Relaxed structures: BaTi4O9

In BaTi4O9, every Ti atom was replaced by V, Zr or Hf. Each began in the structure of BaTi4O9, and the atoms and the lattice relaxed within its symmetry.

BaTi4O9 (Pmmn), relaxed in r2SCAN (VASP):
{"group": "Pmmn", "origin": 2, "cell": {"a": 3.795, "b": 14.595, "c": 6.321}, "sites": [["Ba", "2a", 0.25, 0.25, 0.2155], ["O", "2b", 0.25, 0.75, 0.1588], ["O", "4e", 0.25, 0.0102, 0.3495], ["O", "4e", 0.25, 0.0994, 0.759], ["O", "4e", 0.25, 0.5951, 0.9384], ["O", "4e", 0.25, 0.6512, 0.5432], ["Ti", "4e", 0.25, 0.5378, 0.6933], ["Ti", "4e", 0.25, 0.6283, 0.2457]]}

BaTi4O9 (Pmmn), relaxed in PBEsol (VASP):
{"group": "Pmmn", "origin": 2, "cell": {"a": 3.775, "b": 14.523, "c": 6.299}, "sites": [["Ba", "2a", 0.25, 0.25, 0.2164], ["O", "2b", 0.25, 0.75, 0.1581], ["O", "4e", 0.25, 0.0105, 0.3503], ["O", "4e", 0.25, 0.0993, 0.7586], ["O", "4e", 0.25, 0.5953, 0.9387], ["O", "4e", 0.25, 0.6522, 0.5438], ["Ti", "4e", 0.25, 0.5383, 0.6926], ["Ti", "4e", 0.25, 0.6282, 0.2458]]}

BaV4O9 (Pmmn), spin-polarized, relaxed in PBEsol (VASP):
{"group": "Pmmn", "origin": 2, "cell": {"a": 3.775, "b": 14.107, "c": 6.161}, "sites": [["Ba", "2a", 0.25, 0.25, 0.2465], ["O", "2b", 0.25, 0.75, 0.1678], ["O", "4e", 0.25, 0.0132, 0.3478], ["O", "4e", 0.25, 0.0999, 0.757], ["O", "4e", 0.25, 0.5894, 0.9378], ["O", "4e", 0.25, 0.6494, 0.5408], ["V", "4e", 0.25, 0.5352, 0.6891], ["V", "4e", 0.25, 0.6264, 0.2338]]}

BaZr4O9 (Pmmn), relaxed in PBEsol (VASP):
{"group": "Pmmn", "origin": 2, "cell": {"a": 3.99, "b": 15.848, "c": 6.821}, "sites": [["Ba", "2a", 0.25, 0.25, 0.3257], ["O", "2b", 0.25, 0.75, 0.1727], ["O", "4e", 0.25, 0.0076, 0.3575], ["O", "4e", 0.25, 0.0927, 0.7589], ["O", "4e", 0.25, 0.6008, 0.9312], ["O", "4e", 0.25, 0.6522, 0.535], ["Zr", "4e", 0.25, 0.5404, 0.6849], ["Zr", "4e", 0.25, 0.6279, 0.2239]]}

BaHf4O9 (Pmmn), relaxed in PBEsol (VASP):
{"group": "Pmmn", "origin": 2, "cell": {"a": 3.952, "b": 15.661, "c": 6.705}, "sites": [["Ba", "2a", 0.25, 0.25, 0.2888], ["Hf", "4e", 0.25, 0.5393, 0.6861], ["Hf", "4e", 0.25, 0.6289, 0.2294], ["O", "2b", 0.25, 0.75, 0.1605], ["O", "4e", 0.25, 0.0075, 0.3574], ["O", "4e", 0.25, 0.0939, 0.7565], ["O", "4e", 0.25, 0.5982, 0.9364], ["O", "4e", 0.25, 0.6526, 0.5401]]}

BaZr4O9 (Pmmn), held on the lattice of BaTi4O9, relaxed in r2SCAN (VASP):
{"group": "Pmmn", "origin": 2, "cell": {"a": 3.794, "b": 14.594, "c": 6.321}, "sites": [["Ba", "2a", 0.25, 0.25, 0.1051], ["O", "2b", 0.25, 0.75, 0.1795], ["O", "4e", 0.25, 0.0096, 0.3821], ["O", "4e", 0.25, 0.1271, 0.7227], ["O", "4e", 0.25, 0.5656, 0.0508], ["O", "4e", 0.25, 0.6536, 0.6693], ["Zr", "4e", 0.25, 0.5175, 0.7695], ["Zr", "4e", 0.25, 0.6381, 0.3569]]}

BaZr4O9 (Pmmn), held on the lattice of BaTi4O9, relaxed in PBEsol (VASP):
{"group": "Pmmn", "origin": 2, "cell": {"a": 3.774, "b": 14.524, "c": 6.299}, "sites": [["Ba", "2a", 0.25, 0.25, 0.0957], ["O", "2b", 0.25, 0.75, 0.1862], ["O", "4e", 0.25, 0.0102, 0.3864], ["O", "4e", 0.25, 0.1288, 0.7234], ["O", "4e", 0.25, 0.5634, 0.0576], ["O", "4e", 0.25, 0.6535, 0.6782], ["Zr", "4e", 0.25, 0.5159, 0.7729], ["Zr", "4e", 0.25, 0.6375, 0.365]]}
